Relaxed structures: HfTi3Si4

In HfTi3Si4, every Si atom was replaced by C or Ge. Each began in the structure of HfTi3Si4, and the atoms and the lattice relaxed within its symmetry.

HfTi3C4 (Pmmm), unstable to distortion according to a learned potential, relaxed in PBEsol (VASP):
{"group": "Pmmm", "cell": {"a": 3.192, "b": 4.676, "c": 5.845}, "sites": [["C", "2q", 0, 0, 0.2627], ["C", "2t", 0.5, 0.5, 0.2498], ["Hf", "1b", 0.5, 0, 0], ["Ti", "1d", 0.5, 0, 0.5], ["Ti", "1e", 0, 0.5, 0], ["Ti", "1g", 0, 0.5, 0.5]]}

HfTi3Ge4 (Pmmm), relaxed in PBEsol (VASP):
{"group": "Pmmm", "cell": {"a": 3.726, "b": 4.659, "c": 7.489}, "sites": [["Ge", "2q", 0, 0, 0.2599], ["Ge", "2t", 0.5, 0.5, 0.2531], ["Hf", "1b", 0.5, 0, 0], ["Ti", "1d", 0.5, 0, 0.5], ["Ti", "1e", 0, 0.5, 0], ["Ti", "1g", 0, 0.5, 0.5]]}

HfTi3Ge4 (Pmmm), held on the lattice of HfTi3Si4, relaxed in r2SCAN (VASP):
{"group": "Pmmm", "cell": {"a": 3.696, "b": 4.301, "c": 7.641}, "sites": [["Ge", "2q", 0, 0, 0.2583], ["Ge", "2t", 0.5, 0.5, 0.2543], ["Hf", "1b", 0.5, 0, 0], ["Ti", "1d", 0.5, 0, 0.5], ["Ti", "1e", 0, 0.5, 0], ["Ti", "1g", 0, 0.5, 0.5]]}

HfTi3Ge4 (Pmmm), held on the lattice of HfTi3Si4, relaxed in PBEsol (VASP):
{"group": "Pmmm", "cell": {"a": 3.678, "b": 4.243, "c": 7.618}, "sites": [["Ge", "2q", 0, 0, 0.2587], ["Ge", "2t", 0.5, 0.5, 0.2547], ["Hf", "1b", 0.5, 0, 0], ["Ti", "1d", 0.5, 0, 0.5], ["Ti", "1e", 0, 0.5, 0], ["Ti", "1g", 0, 0.5, 0.5]]}
